Crystal record: Sr3Zr3Mg2 (P-4m2)

This crystal was derived from Sr3Zr3Al2 (P-4m2; itself made from La3In by substitution) by replacing Al by Mg.

How was it computed?
PBE: plane-wave DFT (VASP), gave the structure
PET-OMAD-S: machine-learned potential, relaxed for itself

Computing times, on virtual CPUs of a shared server
Method | k-points | One run
PBE (VASP) | 8×8×4 | 5.4 min on 1 CPU
PET-OMAD-S | n/a | under 1 s on 1 CPU
One run is the wall time to compute the 8-atom cell from scratch, at fixed geometry with those k-points, plus any analysis of its bands, orbitals and charges, which differs between methods.

The cell's proportions changed by 22% as it relaxed. The density of states is a broadened average over interpolated bands, and can be 20% or more from the value at the Fermi level itself.

Where are the atoms?
{"space_group": "P-4m2 (No. 115)", "abc_angstrom": [5.385, 5.385, 8.557], "angles": [90, 90, 90], "sites": [["Mg", "1a", 0, 0, 0], ["Mg", "1d", 0, 0, 0.5], ["Sr", "2g", 0.5, 0, 0.2651], ["Sr", "1b", 0.5, 0.5, 0], ["Zr", "2g", 0, 0.5, 0.3236], ["Zr", "1c", 0.5, 0.5, 0.5]]}

What does the calculation predict?
Property | PBE | PET-OMAD-S
Formation energy (eV/atom) | 0.399 | 0.383
Volume per atom (Å³) | 31.02 | 29.16
Bulk modulus (GPa) | n/a | 30
Density of states at E_F (states/eV per atom) | 1.31 | n/a

It has no band gap in PBE, and the states at the Fermi level are mainly Zr d.

What is known of its stability?
At 0 K, PET-OMAD-S finds it unstable, with imaginary vibration in a supercell of 64 atoms (down to 44i cm⁻¹). In PBE it is unstable against its elements.